Relaxed structures: Ti3Pd2PtGe2Si

A uniaxial stress strained Ti3Pd2PtGe2Si along [001]. Positive strain is tensile. Indices refer to the conventional cell of the ordered crystal (Amm2). On the hexagonal axes of the simpler crystal in which Pt and Pd aren't told apart, [001] is of the type <11-20>. The atoms and the rest of the lattice relaxed, so that the only stress is the imposed one.

Ti3Pd2PtGe2Si (Amm2), +1% uniaxial strain along [001], relaxed in r2SCAN (VASP):
{"group": "Amm2", "cell": {"a": 3.691, "b": 11.337, "c": 6.589}, "sites": [["Ge", "4e", 0.5, 0.1664, 0.4988], ["Pd", "4e", 0.5, 0.1269, 0.1265], ["Pt", "2b", 0.5, 0, 0.7481], ["Si", "2a", 0, 0, 0.0001], ["Ti", "2a", 0, 0, 0.4116], ["Ti", "4d", 0, 0.2041, 0.7948]]}

Ti3Pd2PtGe2Si (Amm2), +1% uniaxial strain along [001], relaxed in PBEsol (VASP):
{"group": "Amm2", "cell": {"a": 3.654, "b": 11.279, "c": 6.562}, "sites": [["Ge", "4e", 0.5, 0.1665, 0.4985], ["Pd", "4e", 0.5, 0.1268, 0.126], ["Pt", "2b", 0.5, 0, 0.749], ["Si", "2a", 0, 0, 0.0013], ["Ti", "2a", 0, 0, 0.4122], ["Ti", "4d", 0, 0.2044, 0.7943]]}

Ti3Pd2PtGe2Si (Amm2), +2% uniaxial strain along [001], relaxed in r2SCAN (VASP):
{"group": "Amm2", "cell": {"a": 3.672, "b": 11.318, "c": 6.654}, "sites": [["Ge", "4e", 0.5, 0.1664, 0.4986], ["Pd", "4e", 0.5, 0.1269, 0.1273], ["Pt", "2b", 0.5, 0, 0.7479], ["Si", "2a", 0, 0, 0.0001], ["Ti", "2a", 0, 0, 0.4106], ["Ti", "4d", 0, 0.2037, 0.7948]]}

Ti3Pd2PtGe2Si (Amm2), +2% uniaxial strain along [001], relaxed in PBEsol (VASP):
{"group": "Amm2", "cell": {"a": 3.635, "b": 11.261, "c": 6.627}, "sites": [["Ge", "4e", 0.5, 0.1665, 0.4983], ["Pd", "4e", 0.5, 0.1268, 0.127], ["Pt", "2b", 0.5, 0, 0.7486], ["Si", "2a", 0, 0, 0.0012], ["Ti", "2a", 0, 0, 0.4112], ["Ti", "4d", 0, 0.2039, 0.7943]]}

Ti3Pd2PtGe2Si (Amm2), +3% uniaxial strain along [001], relaxed in r2SCAN (VASP):
{"group": "Amm2", "cell": {"a": 3.653, "b": 11.301, "c": 6.72}, "sites": [["Ge", "4e", 0.5, 0.1664, 0.4985], ["Pd", "4e", 0.5, 0.1269, 0.1283], ["Pt", "2b", 0.5, 0, 0.7473], ["Si", "2a", 0, 0, 0.9999], ["Ti", "2a", 0, 0, 0.4097], ["Ti", "4d", 0, 0.2033, 0.7948]]}

Ti3Pd2PtGe2Si (Amm2), +3% uniaxial strain along [001], relaxed in PBEsol (VASP):
{"group": "Amm2", "cell": {"a": 3.615, "b": 11.246, "c": 6.692}, "sites": [["Ge", "4e", 0.5, 0.1665, 0.4982], ["Pd", "4e", 0.5, 0.1269, 0.128], ["Pt", "2b", 0.5, 0, 0.7479], ["Si", "2a", 0, 0, 0.0009], ["Ti", "2a", 0, 0, 0.4102], ["Ti", "4d", 0, 0.2035, 0.7943]]}

Ti3Pd2PtGe2Si (Amm2), +3% uniaxial strain along [001], other dimensions held, relaxed in r2SCAN (VASP):
{"group": "Amm2", "cell": {"a": 3.709, "b": 11.36, "c": 6.72}, "sites": [["Ge", "4e", 0.5, 0.1663, 0.4987], ["Pd", "4e", 0.5, 0.1268, 0.1276], ["Pt", "2b", 0.5, 0, 0.7479], ["Si", "2a", 0, 0, 0.9996], ["Ti", "2a", 0, 0, 0.4109], ["Ti", "4d", 0, 0.2035, 0.7945]]}

Ti3Pd2PtGe2Si (Amm2), +3% uniaxial strain along [001], other dimensions held, relaxed in PBEsol (VASP):
{"group": "Amm2", "cell": {"a": 3.673, "b": 11.301, "c": 6.692}, "sites": [["Ge", "4e", 0.5, 0.1664, 0.4983], ["Pd", "4e", 0.5, 0.1266, 0.1273], ["Pt", "2b", 0.5, 0, 0.7487], ["Si", "2a", 0, 0, 0.0006], ["Ti", "2a", 0, 0, 0.4114], ["Ti", "4d", 0, 0.2038, 0.7941]]}
